Tetragonal Sr3Ca5 from first principles

Sr3Ca5 was derived from Sr (Fm-3m) by replacing 62.5% of the Sr by Ca in an ordered pattern.

We optimised the atoms and lattice with plane-wave PBE in GPAW, keeping the symmetry. For comparison we relaxed it with the machine-learned potential MACE-MPA-0 and r2SCAN+D3(BJ) (GPAW).

Computing times, on virtual CPUs of a shared server
Method | k-points | One run
PBE (GPAW) | 6×6×6 | 4.8 min on 4 CPUs
r2SCAN+D3(BJ) (GPAW) | 6×6×6 | 7.5 min on 8 CPUs
MACE-MPA-0 | n/a | under 1 s on 1 CPU
One run is the wall time to compute the 8-atom cell from scratch, at fixed geometry with those k-points, plus any analysis of its bands, orbitals and charges, which differs between methods.

The density of states is a broadened average over interpolated bands, and can be 20% or more from the value at the Fermi level itself.

Property | PBE | MACE-MPA-0 | r2SCAN+D3(BJ)
Formation energy (eV/atom) | 0.019 | 0.017 | n/a
Volume per atom (Å³) | 46.71 | 46.86 | 46.87
Bulk modulus (GPa) | 15 | 15 | 16
Density of states within 0.4 eV of E_F (states/eV per atom) | 1.25 | n/a | 1.13
Shear modulus (GPa) | 6 | 6 | 7
Debye temperature from elasticity (K) | 162 | 164 | 173

It has no band gap in PBE, and the states at the Fermi level are mainly Ca d and Sr d.

At 0 K, local-orbital PBE in the program SIESTA finds almost no stiffness against one strain. Its PBE energy of mixing from Sr and Ca in the Fm-3m structure is +18 meV/atom.

The crystal is tetragonal (I4/mmm). Its primitive cell in JSON:
{"lattice_angstrom": [[0.0, 5.6797, 5.7353], [5.7353, 0.0, 5.7353], [5.7353, 5.6797, 0.0]], "species": ["Ca", "Ca", "Ca", "Ca", "Ca", "Sr", "Sr", "Sr"], "fractional": [[0.0, 0.0, 0.0], [0.0, 0.5, 0.0], [0.0, 0.5, 0.5], [0.5, 0.0, 0.5], [0.5, 0.5, 0.5], [0.0, 0.0, 0.5], [0.5, 0.0, 0.0], [0.5, 0.5, 0.0]]}